Computed properties of CoRh2Ir (I-4m2)

This crystal was modelled from RuRh2Pt (I-4m2) by replacing Ru by Co, then replacing Pt by Ir.

How was it computed?
We optimised the atoms and lattice with plane-wave r2SCAN in our DFT code, keeping the symmetry. For comparison we relaxed it with PBEsol (our DFT code) and the machine-learned potential SevenNet-l3i5.

Computing times, on virtual CPUs of a shared AMD EPYC server
Method | k-points | One run
r2SCAN (our DFT code) | 13×13×13 | 3.9 min on 1 CPU
PBEsol (our DFT code) | 13×13×13 | 1.9 min on 1 CPU
rMS-RPBEl (VASP) | 13×13×13 | not given
SCAN (VASP) | 13×13×13 | not given
SevenNet-l3i5 | n/a | under 1 s on 1 CPU
PBEsol+DMFT (w2dynamics) | 16×16×16 | not given
One run is the wall time to compute the 4-atom cell from scratch, at fixed geometry with those k-points, plus any analysis of its bands, orbitals and charges, which differs between methods. DMFT's k-points and times are for primitive cells, which can have fewer atoms, and one run covers its bands and all the iterations of its loop.

r2SCAN tends to overstate a metal's moments. The density of states is a broadened average over interpolated bands, and can be 20% or more from the value at the Fermi level itself. The spins were started parallel, and another order may lie lower.

Where are the atoms?
data_CoRh2Ir
_symmetry_space_group_name_H-M 'I-4m2'
_symmetry_Int_Tables_number 119
_cell_length_a 3.791
_cell_length_b 3.791
_cell_length_c 7.416
_cell_angle_alpha 90
_cell_angle_beta 90
_cell_angle_gamma 90
loop_
_atom_site_label
_atom_site_fract_x
_atom_site_fract_y
_atom_site_fract_z
Co1 0 0 0
Rh1 0 0 0.5
Rh2 0.5 0 0.25
Ir1 0 0.5 0.25

What does the calculation predict?
Property | Method and value
Formation energy (eV/atom) | r2SCAN gives −0.006, PBEsol gives 0.030, SevenNet-l3i5 gives 0.036
Spin moment per atom (μB) | r2SCAN gives 0.69, PBEsol gives 0.48
Volume per atom (Å³) | r2SCAN gives 13.32, PBEsol gives 12.95, SevenNet-l3i5 gives 13.50
Bulk modulus (GPa) | PBEsol gives 284, SevenNet-l3i5 gives 248
Density of states at E_F (states/eV per atom) | r2SCAN gives 0.79, PBEsol gives 1.30
Shear modulus (GPa) | PBEsol gives 165, SevenNet-l3i5 gives 91

It has no band gap in r2SCAN, and the states at the Fermi level are mainly Rh d, Co d and Ir d. Dynamical mean-field theory (PBEsol+DMFT in w2dynamics; U = 7.3 eV and J = 0.88 eV on Co d; U = 4.5 eV and J = 0.67 eV on Rh d) describes the paramagnet at 600 K. Such results depend on U and J. The paramagnet is a Fermi liquid. It has a mass enhancement of 1.7 and unscreened d moments of up to 0.9 μB.

What is known of its stability?
At 0 K, r2SCAN finds no imaginary vibration at the zone centre.